Relaxed structures: Cd4Zn4S5Te3

In Cd4Zn4S5Te3, one S atom in 15 (site 5 of 5) was replaced by Cl, Se or Br. All runs used one cell of 48 atoms, in which the atoms and the lattice relaxed.

Cd4Zn4S5Te3 (P3m1), relaxed in r2SCAN:
{"group": "P3m1", "cell": {"a": 4.168, "c": 27.412}, "sites": [["Cd", "1a", 0, 0, 0.0123], ["Cd", "1a", 0, 0, 0.5], ["Cd", "1c", "2/3", "1/3", 0.3763], ["Cd", "1c", "2/3", "1/3", 0.7299], ["S", "1a", 0, 0, 0.4074], ["S", "1b", "1/3", "2/3", 0.5305], ["S", "1c", "2/3", "1/3", 0.0435], ["S", "1c", "2/3", "1/3", 0.2833], ["S", "1c", "2/3", "1/3", 0.6378], ["Te", "1a", 0, 0, 0.9093], ["Te", "1b", "1/3", "2/3", 0.1638], ["Te", "1b", "1/3", "2/3", 0.7782], ["Zn", "1b", "1/3", "2/3", 0.2602], ["Zn", "1b", "1/3", "2/3", 0.6153], ["Zn", "1b", "1/3", "2/3", 0.8737], ["Zn", "1c", "2/3", "1/3", 0.1281]]}

Cd4Zn4S5Te3 (P3m1), relaxed in r2SCAN+rVV10:
{"group": "P3m1", "cell": {"a": 4.146, "c": 27.293}, "sites": [["Cd", "1a", 0, 0, 0.0123], ["Cd", "1a", 0, 0, 0.5], ["Cd", "1b", "1/3", "2/3", 0.3762], ["Cd", "1b", "1/3", "2/3", 0.7297], ["S", "1a", 0, 0, 0.4074], ["S", "1b", "1/3", "2/3", 0.0435], ["S", "1b", "1/3", "2/3", 0.2833], ["S", "1b", "1/3", "2/3", 0.6376], ["S", "1c", "2/3", "1/3", 0.5305], ["Te", "1a", 0, 0, 0.9094], ["Te", "1c", "2/3", "1/3", 0.164], ["Te", "1c", "2/3", "1/3", 0.7783], ["Zn", "1b", "1/3", "2/3", 0.1281], ["Zn", "1c", "2/3", "1/3", 0.2604], ["Zn", "1c", "2/3", "1/3", 0.6154], ["Zn", "1c", "2/3", "1/3", 0.8736]]}

Cd4Zn4S5Te3 (P3m1), relaxed in PBE0:
{"group": "P3m1", "cell": {"a": 4.179, "c": 27.467}, "sites": [["Cd", "1a", 0, 0, 0.0122], ["Cd", "1a", 0, 0, 0.5001], ["Cd", "1b", "1/3", "2/3", 0.3767], ["Cd", "1b", "1/3", "2/3", 0.7301], ["S", "1a", 0, 0, 0.4075], ["S", "1b", "1/3", "2/3", 0.0429], ["S", "1b", "1/3", "2/3", 0.2839], ["S", "1b", "1/3", "2/3", 0.6382], ["S", "1c", "2/3", "1/3", 0.5302], ["Te", "1a", 0, 0, 0.9093], ["Te", "1c", "2/3", "1/3", 0.1639], ["Te", "1c", "2/3", "1/3", 0.7777], ["Zn", "1b", "1/3", "2/3", 0.1279], ["Zn", "1c", "2/3", "1/3", 0.2605], ["Zn", "1c", "2/3", "1/3", 0.6153], ["Zn", "1c", "2/3", "1/3", 0.8734]]}

Cl substituting for S (site 5 of 5) in Cd4Zn4S5Te3 (P3m1), 1 in 15, relaxed in r2SCAN:
48
Lattice="6.3329 -3.6495 -0.0054 0 -7.299 -0.0107 0 -0.0403 -27.3222" pbc="T T T"
Te 0.005 -7.326 -24.831
Te 4.222 -7.326 -24.831
Te 2.114 -3.682 -24.825
Zn 2.114 -8.545 -23.877
Zn 0.001 -4.893 -23.871
Zn 4.226 -4.893 -23.871
Te 0.002 -4.898 -21.255
Te 4.226 -4.898 -21.255
Te 2.114 -1.252 -21.251
Cd 2.114 -6.117 -19.969
Cd 0.003 -2.465 -19.96
Cd 4.225 -2.465 -19.96
S 2.114 -6.121 -17.443
S 0.002 -2.468 -17.434
S 4.226 -2.468 -17.434
Zn 0.009 -4.9 -16.865
Zn 4.219 -4.9 -16.865
Zn 2.114 -1.259 -16.856
S 0.01 -4.907 -14.518
S 4.217 -4.907 -14.518
S 2.114 -1.266 -14.507
Cd 4.229 -7.347 -13.771
Cd 6.331 -3.697 -13.766
Cd 2.114 -3.696 -13.721
S 4.237 -7.35 -11.189
S 6.324 -3.701 -11.183
S 2.114 -3.71 -11.127
Cd 2.114 -6.165 -10.499
Cd 6.33 -6.126 -10.433
Cd 4.231 -2.477 -10.427
S 4.222 -9.688 -7.815
Cl 2.114 -6.451 -7.846
S 0.006 -2.39 -7.804
Zn 2.114 -1.459 -7.086
Zn 5.836 -8.187 -6.987
Zn 4.725 -4.537 -6.982
Te 2.114 -1.244 -4.458
Te 6.32 -8.498 -4.45
Te 4.241 -4.848 -4.445
Zn 2.114 -6.107 -3.533
Zn 4.222 -9.722 -3.443
Zn 0.006 -2.423 -3.432
S 4.224 -9.717 -1.15
S 2.114 -6.067 -1.223
S 0.003 -2.418 -1.14
Cd 0.016 -7.276 -0.328
Cd 4.211 -7.276 -0.328
Cd 2.114 -3.649 -0.322

Cl substituting for S (site 5 of 5) in Cd4Zn4S5Te3 (P3m1), 1 in 15, relaxed in PBEsol:
48
Lattice="6.2733 -3.6157 -0.0045 0 -7.2315 -0.009 0 -0.034 -27.109" pbc="T T T"
Te 0.005 -7.249 -24.638
Te 4.182 -7.249 -24.638
Te 2.094 -3.639 -24.632
Zn 2.094 -8.458 -23.687
Zn 0.001 -4.839 -23.681
Zn 4.187 -4.839 -23.681
Te 0.002 -4.851 -21.086
Te 4.186 -4.851 -21.086
Te 2.094 -1.238 -21.083
Cd 2.094 -6.059 -19.806
Cd 0.003 -2.441 -19.797
Cd 4.185 -2.441 -19.797
S 2.094 -6.067 -17.304
S 0.002 -2.448 -17.297
S 4.186 -2.448 -17.297
Zn 0.007 -4.859 -16.739
Zn 4.18 -4.859 -16.739
Zn 2.094 -1.25 -16.731
S 0.009 -4.865 -14.403
S 4.179 -4.865 -14.403
S 2.094 -1.256 -14.394
Cd 4.189 -7.281 -13.655
Cd 6.273 -3.666 -13.651
Cd 2.094 -3.665 -13.612
S 4.196 -7.28 -11.099
S 6.265 -3.665 -11.094
S 2.094 -3.673 -11.046
Cd 2.094 -6.103 -10.411
Cd 6.271 -6.069 -10.347
Cd 4.19 -2.453 -10.343
S 4.177 -9.598 -7.762
Cl 2.094 -6.338 -7.77
S 0.011 -2.366 -7.753
Zn 2.094 -1.42 -7.042
Zn 5.82 -8.136 -6.949
Zn 4.641 -4.52 -6.944
Te 6.263 -8.417 -4.414
Te 4.198 -4.801 -4.41
Te 2.094 -1.227 -4.43
Zn 2.094 -6.046 -3.496
Zn 4.182 -9.627 -3.415
Zn 0.006 -2.395 -3.406
S 2.094 -6.006 -1.199
S 4.184 -9.622 -1.133
S 0.003 -2.39 -1.124
Cd 0.015 -7.204 -0.323
Cd 4.173 -7.204 -0.323
Cd 2.094 -3.608 -0.317

Cl substituting for S (site 5 of 5) in Cd4Zn4S5Te3 (P3m1), 1 in 15, relaxed in r2SCAN+rVV10:
48
Lattice="6.294 -3.6283 -0.0024 0 -7.2567 -0.0048 0 -0.018 -27.1832" pbc="T T T"
Te 0.005 -7.266 -24.704
Te 4.196 -7.266 -24.704
Te 2.101 -3.642 -24.701
Zn 2.101 -8.478 -23.75
Zn 0.001 -4.847 -23.747
Zn 4.2 -4.847 -23.747
Te 0.002 -4.851 -21.145
Te 4.2 -4.851 -21.145
Te 2.101 -1.226 -21.143
Cd 4.199 -9.689 -19.851
Cd 2.101 -6.062 -19.852
Cd 0.003 -2.432 -19.846
S 2.101 -6.067 -17.338
S 0.002 -2.435 -17.333
S 4.2 -2.435 -17.333
Zn 0.008 -4.854 -16.773
Zn 4.194 -4.854 -16.773
Zn 2.101 -1.233 -16.768
S 0.009 -4.859 -14.434
S 4.193 -4.859 -14.434
S 2.101 -1.239 -14.427
Cd 4.201 -7.283 -13.685
Cd 0 -0.026 -13.68
Cd 2.101 -3.655 -13.644
S 4.205 -7.285 -11.116
S 2.101 -3.666 -11.068
S 6.29 -3.656 -11.113
Cd 2.101 -6.099 -10.416
Cd 6.291 -6.07 -10.371
Cd 4.205 -2.442 -10.369
S 4.191 -9.638 -7.772
Cl 2.101 -6.34 -7.765
S 0.011 -2.381 -7.767
Zn 2.101 -1.434 -7.057
Zn 5.857 -8.18 -6.976
Zn 4.638 -4.552 -6.974
Te 6.286 -8.462 -4.433
Te 4.21 -4.834 -4.431
Te 2.101 -1.243 -4.441
Zn 2.101 -6.078 -3.51
Zn 4.198 -9.677 -3.431
Zn 0.004 -2.42 -3.427
S 2.101 -6.039 -1.21
S 4.199 -9.669 -1.145
S 0.003 -2.412 -1.14
Cd 0.015 -7.242 -0.325
Cd 4.187 -7.242 -0.325
Cd 2.101 -3.633 -0.322

Cl substituting for S (site 5 of 5) in Cd4Zn4S5Te3 (P3m1), 1 in 15, relaxed in HSE06:
48
Lattice="6.3539 -3.6591 -0.0073 0 -7.3181 -0.0145 0 -0.0545 -27.4617" pbc="T T T"
Te 0.005 -7.36 -24.96
Te 4.236 -7.36 -24.96
Te 2.121 -3.706 -24.953
Zn 2.121 -8.582 -23.999
Zn 0.001 -4.921 -23.991
Zn 4.24 -4.921 -23.991
Te 0.002 -4.921 -21.361
Te 4.24 -4.921 -21.361
Te 2.121 -1.264 -21.355
Cd 2.121 -6.141 -20.09
Cd 0.003 -2.481 -20.078
Cd 4.239 -2.481 -20.078
S 2.121 -6.142 -17.563
S 0.002 -2.48 -17.553
S 4.24 -2.48 -17.553
Zn 0.008 -4.919 -16.952
Zn 4.233 -4.919 -16.952
Zn 2.121 -1.267 -16.942
S 0.009 -4.927 -14.602
S 4.232 -4.927 -14.602
S 2.121 -1.274 -14.59
Cd 4.243 -7.374 -13.842
Cd 2.121 -3.712 -13.796
Cd 6.352 -3.715 -13.834
S 4.25 -7.379 -11.261
S 6.346 -3.72 -11.253
S 2.121 -3.727 -11.203
Cd 2.121 -6.189 -10.562
Cd 6.351 -6.154 -10.486
Cd 4.245 -2.495 -10.478
S 4.235 -9.717 -7.867
Cl 2.121 -6.471 -7.905
S 0.007 -2.399 -7.853
Zn 2.121 -1.465 -7.125
Zn 5.872 -8.22 -7.03
Zn 4.724 -4.561 -7.023
Te 6.339 -8.517 -4.463
Te 4.257 -4.858 -4.455
Te 2.121 -1.245 -4.471
Zn 2.121 -6.118 -3.54
Zn 4.234 -9.744 -3.45
Zn 0.008 -2.426 -3.435
S 2.121 -6.086 -1.206
S 4.238 -9.745 -1.137
S 0.004 -2.427 -1.122
Cd 0.016 -7.298 -0.322
Cd 4.226 -7.298 -0.322
Cd 2.121 -3.661 -0.314

Se substituting for S (site 5 of 5) in Cd4Zn4S5Te3 (P3m1), 1 in 15, relaxed in r2SCAN:
{"group": "P31m", "cell": {"a": 7.234, "c": 27.449}, "sites": [["Cd", "1a", 0, 0, 0.2697], ["Cd", "1a", 0, 0, 0.6209], ["Cd", "2b", "1/3", "2/3", 0.2699], ["Cd", "2b", "1/3", "2/3", 0.6233], ["Cd", "3c", 0, 0.6655, 0.4991], ["Cd", "3c", 0, 0.6678, 0.9881], ["S", "1a", 0, 0, 0.3618], ["S", "1a", 0, 0, 0.9564], ["S", "2b", "1/3", "2/3", 0.362], ["S", "2b", "1/3", "2/3", 0.7165], ["S", "2b", "1/3", "2/3", 0.9577], ["S", "3c", 0, 0.3325, 0.4689], ["S", "3c", 0, 0.6647, 0.5916], ["Se", "1a", 0, 0, 0.7169], ["Te", "3c", 0, 0.3335, 0.2219], ["Te", "3c", 0, 0.3354, 0.8372], ["Te", "3c", 0, 0.6669, 0.0911], ["Zn", "1a", 0, 0, 0.8716], ["Zn", "2b", "1/3", "2/3", 0.8733], ["Zn", "3c", 0, 0.3331, 0.3843], ["Zn", "3c", 0, 0.3334, 0.1265], ["Zn", "3c", 0, 0.3455, 0.7408]]}

Se substituting for S (site 5 of 5) in Cd4Zn4S5Te3 (P3m1), 1 in 15, relaxed in PBEsol:
{"group": "P31m", "cell": {"a": 7.167, "c": 27.269}, "sites": [["Cd", "1a", 0, 0, 0.379], ["Cd", "1a", 0, 0, 0.7294], ["Cd", "2b", "1/3", "2/3", 0.3767], ["Cd", "2b", "1/3", "2/3", 0.7292], ["Cd", "3c", 0, 0.3321, 0.0123], ["Cd", "3c", 0, 0.3345, 0.5005], ["S", "1a", 0, 0, 0.0436], ["S", "1a", 0, 0, 0.6382], ["S", "2b", "1/3", "2/3", 0.0421], ["S", "2b", "1/3", "2/3", 0.2836], ["S", "2b", "1/3", "2/3", 0.638], ["S", "3c", 0, 0.3352, 0.4082], ["S", "3c", 0, 0.6675, 0.531], ["Se", "1a", 0, 0, 0.283], ["Te", "3c", 0, 0.3331, 0.9092], ["Te", "3c", 0, 0.6644, 0.163], ["Te", "3c", 0, 0.6664, 0.7781], ["Zn", "1a", 0, 0, 0.1286], ["Zn", "2b", "1/3", "2/3", 0.1267], ["Zn", "3c", 0, 0.6542, 0.2598], ["Zn", "3c", 0, 0.6665, 0.8736], ["Zn", "3c", 0, 0.6669, 0.6157]]}

Se substituting for S (site 5 of 5) in Cd4Zn4S5Te3 (P3m1), 1 in 15, relaxed in r2SCAN+rVV10:
{"group": "P31m", "cell": {"a": 7.193, "c": 27.33}, "sites": [["Cd", "1a", 0, 0, 0.27], ["Cd", "1a", 0, 0, 0.6209], ["Cd", "2b", "1/3", "2/3", 0.2702], ["Cd", "2b", "1/3", "2/3", 0.6234], ["Cd", "3c", 0, 0.6654, 0.4992], ["Cd", "3c", 0, 0.6679, 0.9881], ["S", "1a", 0, 0, 0.362], ["S", "1a", 0, 0, 0.9563], ["S", "2b", "1/3", "2/3", 0.3622], ["S", "2b", "1/3", "2/3", 0.7166], ["S", "2b", "1/3", "2/3", 0.9577], ["S", "3c", 0, 0.3324, 0.4689], ["S", "3c", 0, 0.6646, 0.5917], ["Se", "1a", 0, 0, 0.717], ["Te", "3c", 0, 0.3336, 0.2218], ["Te", "3c", 0, 0.3355, 0.837], ["Te", "3c", 0, 0.6669, 0.091], ["Zn", "1a", 0, 0, 0.8715], ["Zn", "2b", "1/3", "2/3", 0.8733], ["Zn", "3c", 0, 0.3331, 0.3842], ["Zn", "3c", 0, 0.3335, 0.1265], ["Zn", "3c", 0, 0.3456, 0.7407]]}

Se substituting for S (site 5 of 5) in Cd4Zn4S5Te3 (P3m1), 1 in 15, relaxed in PBE0:
{"group": "P31m", "cell": {"a": 7.252, "c": 27.503}, "sites": [["Cd", "1a", 0, 0, 0.2695], ["Cd", "1a", 0, 0, 0.6206], ["Cd", "2b", "1/3", "2/3", 0.2697], ["Cd", "2b", "1/3", "2/3", 0.6228], ["Cd", "3c", 0, 0.3323, 0.9883], ["Cd", "3c", 0, 0.3344, 0.4991], ["S", "1a", 0, 0, 0.3614], ["S", "1a", 0, 0, 0.957], ["S", "2b", "1/3", "2/3", 0.3615], ["S", "2b", "1/3", "2/3", 0.7159], ["S", "2b", "1/3", "2/3", 0.9582], ["S", "3c", 0, 0.3352, 0.5915], ["S", "3c", 0, 0.6674, 0.4692], ["Se", "1a", 0, 0, 0.7165], ["Te", "3c", 0, 0.3331, 0.0911], ["Te", "3c", 0, 0.6646, 0.8371], ["Te", "3c", 0, 0.6665, 0.2224], ["Zn", "1a", 0, 0, 0.8718], ["Zn", "2b", "1/3", "2/3", 0.8735], ["Zn", "3c", 0, 0.6546, 0.7406], ["Zn", "3c", 0, 0.6666, 0.1267], ["Zn", "3c", 0, 0.6669, 0.3842]]}

Se substituting for S (site 5 of 5) in Cd4Zn4S5Te3 (P3m1), 1 in 15, relaxed in HSE06:
{"group": "P31m", "cell": {"a": 7.26, "c": 27.525}, "sites": [["Cd", "1a", 0, 0, 0.2695], ["Cd", "1a", 0, 0, 0.6206], ["Cd", "2b", "1/3", "2/3", 0.2696], ["Cd", "2b", "1/3", "2/3", 0.6228], ["Cd", "3c", 0, 0.3323, 0.9883], ["Cd", "3c", 0, 0.3344, 0.4991], ["S", "1a", 0, 0, 0.3614], ["S", "1a", 0, 0, 0.957], ["S", "2b", "1/3", "2/3", 0.3615], ["S", "2b", "1/3", "2/3", 0.7159], ["S", "2b", "1/3", "2/3", 0.9582], ["S", "3c", 0, 0.3351, 0.5915], ["S", "3c", 0, 0.6674, 0.4692], ["Se", "1a", 0, 0, 0.7165], ["Te", "3c", 0, 0.3331, 0.0911], ["Te", "3c", 0, 0.6646, 0.8372], ["Te", "3c", 0, 0.6665, 0.2224], ["Zn", "1a", 0, 0, 0.8718], ["Zn", "2b", "1/3", "2/3", 0.8735], ["Zn", "3c", 0, 0.6546, 0.7406], ["Zn", "3c", 0, 0.6666, 0.1267], ["Zn", "3c", 0, 0.6669, 0.3842]]}

Br substituting for S (site 5 of 5) in Cd4Zn4S5Te3 (P3m1), 1 in 15, spin-polarized, relaxed in r2SCAN:
{"group": "P31m", "cell": {"a": 7.296, "c": 27.381}, "sites": [["Br", "1a", 0, 0, 0.7163], ["Cd", "1a", 0, 0, 0.2697], ["Cd", "1a", 0, 0, 0.6134], ["Cd", "2b", "1/3", "2/3", 0.2699], ["Cd", "2b", "1/3", "2/3", 0.6197], ["Cd", "3c", 0, 0.3315, 0.9891], ["Cd", "3c", 0, 0.3349, 0.497], ["S", "1a", 0, 0, 0.3619], ["S", "1a", 0, 0, 0.9565], ["S", "2b", "1/3", "2/3", 0.3621], ["S", "2b", "1/3", "2/3", 0.7154], ["S", "2b", "1/3", "2/3", 0.959], ["S", "3c", 0, 0.3357, 0.5914], ["S", "3c", 0, 0.6677, 0.4689], ["Te", "3c", 0, 0.3329, 0.092], ["Te", "3c", 0, 0.6636, 0.8383], ["Te", "3c", 0, 0.6664, 0.2226], ["Zn", "1a", 0, 0, 0.8721], ["Zn", "2b", "1/3", "2/3", 0.8751], ["Zn", "3c", 0, 0.613, 0.7435], ["Zn", "3c", 0, 0.6664, 0.127], ["Zn", "3c", 0, 0.667, 0.3832]]}

Br substituting for S (site 5 of 5) in Cd4Zn4S5Te3 (P3m1), 1 in 15, spin-polarized, relaxed in PBEsol:
{"group": "P31m", "cell": {"a": 7.229, "c": 27.165}, "sites": [["Br", "1a", 0, 0, 0.2833], ["Cd", "1a", 0, 0, 0.3867], ["Cd", "1a", 0, 0, 0.7301], ["Cd", "2b", "1/3", "2/3", 0.3801], ["Cd", "2b", "1/3", "2/3", 0.7299], ["Cd", "3c", 0, 0.6651, 0.5028], ["Cd", "3c", 0, 0.6684, 0.0109], ["S", "1a", 0, 0, 0.0431], ["S", "1a", 0, 0, 0.638], ["S", "2b", "1/3", "2/3", 0.0408], ["S", "2b", "1/3", "2/3", 0.2849], ["S", "2b", "1/3", "2/3", 0.6378], ["S", "3c", 0, 0.3323, 0.5311], ["S", "3c", 0, 0.6641, 0.4086], ["Te", "3c", 0, 0.3337, 0.7774], ["Te", "3c", 0, 0.3362, 0.1619], ["Te", "3c", 0, 0.6671, 0.9081], ["Zn", "1a", 0, 0, 0.1278], ["Zn", "2b", "1/3", "2/3", 0.1249], ["Zn", "3c", 0, 0.3331, 0.617], ["Zn", "3c", 0, 0.3336, 0.8729], ["Zn", "3c", 0, 0.3823, 0.257]]}

Br substituting for S (site 5 of 5) in Cd4Zn4S5Te3 (P3m1), 1 in 15, spin-polarized, relaxed in r2SCAN+rVV10:
{"group": "P31m", "cell": {"a": 7.257, "c": 27.246}, "sites": [["Br", "1a", 0, 0, 0.2834], ["Cd", "1a", 0, 0, 0.3865], ["Cd", "1a", 0, 0, 0.73], ["Cd", "2b", "1/3", "2/3", 0.3801], ["Cd", "2b", "1/3", "2/3", 0.7298], ["Cd", "3c", 0, 0.3314, 0.011], ["Cd", "3c", 0, 0.335, 0.5029], ["S", "1a", 0, 0, 0.0436], ["S", "1a", 0, 0, 0.6377], ["S", "2b", "1/3", "2/3", 0.0411], ["S", "2b", "1/3", "2/3", 0.2847], ["S", "2b", "1/3", "2/3", 0.6375], ["S", "3c", 0, 0.3358, 0.4085], ["S", "3c", 0, 0.6678, 0.531], ["Te", "3c", 0, 0.3329, 0.9081], ["Te", "3c", 0, 0.6638, 0.162], ["Te", "3c", 0, 0.6663, 0.7775], ["Zn", "1a", 0, 0, 0.1281], ["Zn", "2b", "1/3", "2/3", 0.1251], ["Zn", "3c", 0, 0.6154, 0.2569], ["Zn", "3c", 0, 0.6664, 0.873], ["Zn", "3c", 0, 0.667, 0.6169]]}
